Mg2AsBiO6 (R3)

Mg2AsBiO6 was modelled from Mg2ScBiO6 (R3) by replacing Sc by As.

VASP relaxed the cell in r2SCAN, with PBE PAW potentials (O, Mg, As, Bi_d), a 520 eV cutoff, Gaussian smearing of 0.02 eV. A copy was also relaxed with the hybrid HSE06 (VASP) and PBEsol (VASP).

Computing times, on virtual CPUs of a shared Intel Xeon server
Method | k-points | One run
r2SCAN (VASP) | 5×5×5 | 2.5 min on 1 CPU
PBEsol (VASP) | 5×5×5 | 67 s on 1 CPU
mBJ (VASP) | 5×5×5 | 3 min on 1 CPU
MS0 (VASP) | 5×5×5 | 2.9 min on 1 CPU
HSE06 (VASP) | 3×3×3 | 86 s on 16 CPUs
HSEsol (VASP) | 3×3×3 | 69 s on 16 CPUs
One run is the wall time to compute the 10-atom cell from scratch, at fixed geometry with those k-points, plus any analysis of its bands, orbitals and charges, which differs between methods. Semilocal runs correct the energies, forces and stresses of HSE06 (VASP) and HSEsol (VASP) for a coarse k-mesh, and a single run's time leaves them out.

Spin-orbit coupling is left out of the properties listed below, though the crystal holds Bi. The HSE06 k-mesh is coarse, which can put its gap about 0.05 eV off.

data_Mg2AsBiO6
_symmetry_space_group_name_H-M 'R3'
_symmetry_Int_Tables_number 146
_cell_length_a 5.228
_cell_length_b 5.228
_cell_length_c 14.368
_cell_angle_alpha 90
_cell_angle_beta 90
_cell_angle_gamma 120
loop_
_atom_site_label
_atom_site_fract_x
_atom_site_fract_y
_atom_site_fract_z
O1 0.3306 0.3597 0.113
O2 0.0814 0.3741 0.2614
Mg1 0 0 0.1955
Mg2 0 0 0.7139
As1 0 0 0.5079
Bi1 0 0 0.9827

At 0 K, PBEsol finds no imaginary vibration at the zone centre.

Band gap (eV): r2SCAN gives 3.02, HSE06 gives 3.87, PBEsol gives 2.48
Formation energy (eV/atom): r2SCAN gives −1.998, HSE06 gives −1.843, PBEsol gives −1.902
Volume per atom (Å³): r2SCAN gives 11.34, HSE06 gives 11.32, PBEsol gives 11.40
Mean static permittivity: PBEsol gives 18.1
Bulk modulus (GPa): r2SCAN gives 146, PBEsol gives 140
Harmonic-mean electron mass (m_e): r2SCAN gives 0.746, HSE06 gives 0.697, PBEsol gives 0.732

In r2SCAN the gap is indirect; the valence edge is mainly O p; the conduction edge is mainly Bi p and O p.